Relaxed structures: TaW4MoN6

One point defect at a time was put into TaW4MoN6: N vacancy (site 3 of 6); Ta vacancy; W vacancy (site 1 of 4). The perfect cell has 48 atoms. Its lattice was held, and the atoms relaxed.

TaW4MoN6 (P3m1), relaxed in r2SCAN+SOC:
{"group": "P3m1", "cell": {"a": 2.948, "c": 18.966}, "sites": [["Mo", "1c", "2/3", "1/3", 0.4486], ["N", "1a", 0, 0, 0.1782], ["N", "1a", 0, 0, 0.5101], ["N", "1a", 0, 0, 0.8428], ["N", "1c", "2/3", "1/3", 0.0101], ["N", "1c", "2/3", "1/3", 0.3437], ["N", "1c", "2/3", "1/3", 0.6773], ["Ta", "1a", 0, 0, 0.6139], ["W", "1a", 0, 0, 0.2826], ["W", "1a", 0, 0, 0.9474], ["W", "1c", "2/3", "1/3", 0.1149], ["W", "1c", "2/3", "1/3", 0.7804]]}

A neutral N vacancy (site 3 of 6) in TaW4MoN6 (P3m1), 48-atom cell, relaxed in r2SCAN:
{"group": "P3m1", "cell": {"a": 5.897, "c": 18.972}, "sites": [["Mo", "1a", 0, 0, 0.4555], ["Mo", "3d", 0.5032, 0.0064, 0.4444], ["N", "1a", 0, 0, 0.0097], ["N", "1a", 0, 0, 0.678], ["N", "1c", "2/3", "1/3", 0.1834], ["N", "1c", "2/3", "1/3", 0.5098], ["N", "1c", "2/3", "1/3", 0.8419], ["N", "3d", 0.0044, 0.5022, 0.6751], ["N", "3d", 0.0169, 0.5085, 0.3403], ["N", "3d", 0.1648, 0.3296, 0.1816], ["N", "3d", 0.1679, 0.3358, 0.8431], ["N", "3d", 0.1751, 0.3502, 0.5072], ["N", "3d", 0.5015, 0.0029, 0.012], ["Ta", "1c", "2/3", "1/3", 0.6139], ["Ta", "3d", 0.1643, 0.3287, 0.6112], ["W", "1a", 0, 0, 0.1154], ["W", "1a", 0, 0, 0.7809], ["W", "1c", "2/3", "1/3", 0.2875], ["W", "1c", "2/3", "1/3", 0.9475], ["W", "3d", 0.0018, 0.5009, 0.7792], ["W", "3d", 0.1574, 0.3148, 0.2844], ["W", "3d", 0.1682, 0.3363, 0.9484], ["W", "3d", 0.5011, 0.0022, 0.1174]]}

A neutral N vacancy (site 3 of 6) in TaW4MoN6 (P3m1), 48-atom cell, relaxed in PBEsol:
{"group": "P3m1", "cell": {"a": 5.863, "c": 18.929}, "sites": [["Mo", "1a", 0, 0, 0.453], ["Mo", "3d", 0.5023, 0.0045, 0.4448], ["N", "1a", 0, 0, 0.0104], ["N", "1a", 0, 0, 0.6774], ["N", "1c", "2/3", "1/3", 0.1821], ["N", "1c", "2/3", "1/3", 0.5085], ["N", "1c", "2/3", "1/3", 0.8425], ["N", "3d", 0.0029, 0.5014, 0.6757], ["N", "3d", 0.0169, 0.5085, 0.3415], ["N", "3d", 0.1648, 0.3297, 0.1808], ["N", "3d", 0.1677, 0.3354, 0.8431], ["N", "3d", 0.1732, 0.3464, 0.5069], ["N", "3d", 0.501, 0.0021, 0.0119], ["Ta", "1c", "2/3", "1/3", 0.6132], ["Ta", "3d", 0.1655, 0.3311, 0.6113], ["W", "1a", 0, 0, 0.1158], ["W", "1a", 0, 0, 0.7806], ["W", "1c", "2/3", "1/3", 0.2874], ["W", "1c", "2/3", "1/3", 0.948], ["W", "3d", 0.0009, 0.5005, 0.7796], ["W", "3d", 0.1595, 0.3189, 0.2844], ["W", "3d", 0.1675, 0.3349, 0.9485], ["W", "3d", 0.5007, 0.0014, 0.1172]]}

A neutral Ta vacancy in TaW4MoN6 (P3m1), 48-atom cell, relaxed in r2SCAN:
{"group": "P3m1", "cell": {"a": 5.897, "c": 18.972}, "sites": [["Mo", "1b", "1/3", "2/3", 0.4533], ["Mo", "3d", 0.3373, 0.1687, 0.4619], ["N", "1a", 0, 0, 0.1809], ["N", "1a", 0, 0, 0.5316], ["N", "1a", 0, 0, 0.834], ["N", "1b", "1/3", "2/3", 0.0064], ["N", "1b", "1/3", "2/3", 0.3458], ["N", "1b", "1/3", "2/3", 0.6655], ["N", "3d", 0.0152, 0.5076, 0.5271], ["N", "3d", 0.3304, 0.1652, 0.6649], ["N", "3d", 0.3315, 0.1657, 0.0066], ["N", "3d", 0.3328, 0.1664, 0.3522], ["N", "3d", 0.5, 0, 0.1807], ["N", "3d", 0.5009, 0.0019, 0.8367], ["Ta", "3d", 0.1637, 0.3273, 0.6083], ["W", "1a", 0, 0, 0.2884], ["W", "1a", 0, 0, 0.9405], ["W", "1b", "1/3", "2/3", 0.115], ["W", "1b", "1/3", "2/3", 0.7738], ["W", "3d", 0.3323, 0.1661, 0.115], ["W", "3d", 0.3373, 0.1687, 0.7696], ["W", "3d", 0.5006, 0.0011, 0.9426], ["W", "3d", 0.5037, 0.0075, 0.2877]]}

A neutral Ta vacancy in TaW4MoN6 (P3m1), 48-atom cell, relaxed in PBEsol:
{"group": "P3m1", "cell": {"a": 5.863, "c": 18.929}, "sites": [["Mo", "1b", "1/3", "2/3", 0.4543], ["Mo", "3d", 0.3362, 0.1681, 0.4619], ["N", "1a", 0, 0, 0.1808], ["N", "1a", 0, 0, 0.5298], ["N", "1a", 0, 0, 0.834], ["N", "1b", "1/3", "2/3", 0.0068], ["N", "1b", "1/3", "2/3", 0.3478], ["N", "1b", "1/3", "2/3", 0.6666], ["N", "3d", 0.0125, 0.5063, 0.5267], ["N", "3d", 0.3317, 0.1658, 0.0067], ["N", "3d", 0.332, 0.166, 0.6654], ["N", "3d", 0.3329, 0.1664, 0.3526], ["N", "3d", 0.5002, 0.0005, 0.1807], ["N", "3d", 0.5013, 0.0025, 0.8362], ["Ta", "3d", 0.164, 0.328, 0.6073], ["W", "1a", 0, 0, 0.2886], ["W", "1a", 0, 0, 0.9407], ["W", "1b", "1/3", "2/3", 0.1152], ["W", "1b", "1/3", "2/3", 0.7739], ["W", "3d", 0.3327, 0.1664, 0.115], ["W", "3d", 0.3367, 0.1684, 0.7694], ["W", "3d", 0.5003, 0.0006, 0.9425], ["W", "3d", 0.5023, 0.0045, 0.288]]}

A neutral W vacancy (site 1 of 4) in TaW4MoN6 (P3m1), 48-atom cell, relaxed in r2SCAN:
{"group": "P3m1", "cell": {"a": 5.897, "c": 18.972}, "sites": [["Mo", "1a", 0, 0, 0.4437], ["Mo", "3d", 0.5041, 0.0081, 0.4478], ["N", "1a", 0, 0, 0.3402], ["N", "1a", 0, 0, 0.6747], ["N", "1a", 0, 0, 0.9964], ["N", "1c", "2/3", "1/3", 0.1675], ["N", "1c", "2/3", "1/3", 0.5126], ["N", "1c", "2/3", "1/3", 0.8429], ["N", "3d", 0.0047, 0.5023, 0.6794], ["N", "3d", 0.1607, 0.3214, 0.8451], ["N", "3d", 0.1632, 0.3265, 0.5075], ["N", "3d", 0.1643, 0.3286, 0.1756], ["N", "3d", 0.5025, 0.005, 0.0181], ["N", "3d", 0.5088, 0.0176, 0.3418], ["Ta", "1c", "2/3", "1/3", 0.6185], ["Ta", "3d", 0.1688, 0.3376, 0.6121], ["W", "1a", 0, 0, 0.7785], ["W", "1c", "2/3", "1/3", 0.2741], ["W", "1c", "2/3", "1/3", 0.9489], ["W", "3d", 0.0056, 0.5028, 0.7826], ["W", "3d", 0.027, 0.5135, 0.1217], ["W", "3d", 0.1684, 0.3368, 0.2802], ["W", "3d", 0.1739, 0.3478, 0.9503]]}

A neutral W vacancy (site 1 of 4) in TaW4MoN6 (P3m1), 48-atom cell, relaxed in PBEsol:
{"group": "P3m1", "cell": {"a": 5.863, "c": 18.929}, "sites": [["Mo", "1a", 0, 0, 0.4447], ["Mo", "3d", 0.5026, 0.0052, 0.4475], ["N", "1a", 0, 0, 0.3412], ["N", "1a", 0, 0, 0.6756], ["N", "1a", 0, 0, 0.9985], ["N", "1c", "2/3", "1/3", 0.1696], ["N", "1c", "2/3", "1/3", 0.511], ["N", "1c", "2/3", "1/3", 0.8437], ["N", "3d", 0.0037, 0.5018, 0.6791], ["N", "3d", 0.1614, 0.3228, 0.845], ["N", "3d", 0.1644, 0.3288, 0.5075], ["N", "3d", 0.165, 0.3301, 0.1756], ["N", "3d", 0.5019, 0.0038, 0.0171], ["N", "3d", 0.508, 0.016, 0.3418], ["Ta", "1c", "2/3", "1/3", 0.617], ["Ta", "3d", 0.1681, 0.3362, 0.6124], ["W", "1a", 0, 0, 0.7792], ["W", "1c", "2/3", "1/3", 0.2752], ["W", "1c", "2/3", "1/3", 0.9492], ["W", "3d", 0.0035, 0.5018, 0.7825], ["W", "3d", 0.0221, 0.511, 0.1212], ["W", "3d", 0.1677, 0.3354, 0.2802], ["W", "3d", 0.1728, 0.3455, 0.9502]]}

A neutral W vacancy (site 1 of 4) in TaW4MoN6 (P3m1), 48-atom cell, relaxed in r2SCAN+SOC:
{"group": "P3m1", "cell": {"a": 5.897, "c": 18.966}, "sites": [["Mo", "1a", 0, 0, 0.4433], ["Mo", "3d", 0.5041, 0.0082, 0.4479], ["N", "1a", 0, 0, 0.3396], ["N", "1a", 0, 0, 0.6746], ["N", "1a", 0, 0, 0.9962], ["N", "1c", "2/3", "1/3", 0.1673], ["N", "1c", "2/3", "1/3", 0.5128], ["N", "1c", "2/3", "1/3", 0.8431], ["N", "3d", 0.005, 0.5025, 0.6792], ["N", "3d", 0.161, 0.3219, 0.8451], ["N", "3d", 0.163, 0.3259, 0.5075], ["N", "3d", 0.1635, 0.3271, 0.1754], ["N", "3d", 0.5026, 0.0053, 0.0184], ["N", "3d", 0.5088, 0.0177, 0.3418], ["Ta", "1c", "2/3", "1/3", 0.6187], ["Ta", "3d", 0.1688, 0.3376, 0.6121], ["W", "1a", 0, 0, 0.7786], ["W", "1c", "2/3", "1/3", 0.2741], ["W", "1c", "2/3", "1/3", 0.9493], ["W", "3d", 0.0052, 0.5026, 0.7826], ["W", "3d", 0.0273, 0.5136, 0.122], ["W", "3d", 0.169, 0.338, 0.2801], ["W", "3d", 0.1741, 0.3481, 0.9504]]}
